Trigonal Ge2SnS2Se4 from first principles

This crystal was derived from Hf2SnS2Se4 (P3m1; itself made from HfSe2 by substitution) by replacing Hf by Ge.

Our DFT code relaxed the cell in r2SCAN+D3(BJ), with our DFT code's soft PAW datasets, plane waves to 500 eV, Gaussian smearing of 0.1 eV. A copy was also relaxed with the hybrid HSE06+D3(BJ) (our DFT code) and rVV10 (our DFT code).

Computing times, on virtual CPUs of a shared AMD EPYC server
Method | k-points | One run
r2SCAN+D3(BJ) (our DFT code) | 9×9×2 | 70 s on 1 CPU
rVV10 (our DFT code) | 9×9×2 | 42 s on 1 CPU
r2SCAN+D3(BJ)-ATM (our DFT code) | 9×9×2 | 50 s on 1 CPU
TASK (VASP) | 9×9×2 | not given
HISS (our DFT code) | 5×5×1 | 81 s on 1 CPU
HSE06+D3(BJ) (our DFT code) | 9×9×2 | 63 s on 6 CPUs
One run is the wall time to compute the 9-atom cell from scratch, at fixed geometry with those k-points, plus any analysis of its bands, orbitals and charges, which differs between methods.

The formation energy's elemental references include the S8 molecule. HSE06+D3(BJ) (our DFT code): In tests on layered crystals, this functional made a layer's own lattice about 1% too small, and put the layers about 3% too close.

The crystal is trigonal (P3m1). Its primitive cell in fractional coordinates:
a, b, c = 3.616, 3.616, 18.226 Å; α, β, γ = 90°, 90°, 120°
S 0.3333 0.6667 0.0877
S 0.3333 0.6667 0.4129
Se 0.6667 0.3333 0.2586
Se 0.6667 0.3333 0.5784
Se 0.6667 0.3333 0.9164
Se 0.3333 0.6667 0.741
Sn 0 0 0.0061
Ge 0 0 0.3393
Ge 0 0 0.6595

Sn has 3 S at 2.56 and 3 Se at 2.65 Å.

Band gap (eV): r2SCAN+D3(BJ) gives 0.20, HSE06+D3(BJ) gives 0.56, rVV10 gives 0.00
Formation energy (eV/atom): r2SCAN+D3(BJ) gives −0.290, HSE06+D3(BJ) gives −0.314, rVV10 gives −0.196
Volume per atom (Å³): r2SCAN+D3(BJ) gives 22.93, HSE06+D3(BJ) gives 21.59, rVV10 gives 23.61
Bulk modulus (GPa): rVV10 gives 37
Harmonic-mean electron mass (m_e): HSE06+D3(BJ) gives 0.341
Harmonic-mean hole mass (m_e): HSE06+D3(BJ) gives 0.43

At 0 K, r2SCAN+D3(BJ) finds no imaginary vibration at the zone centre.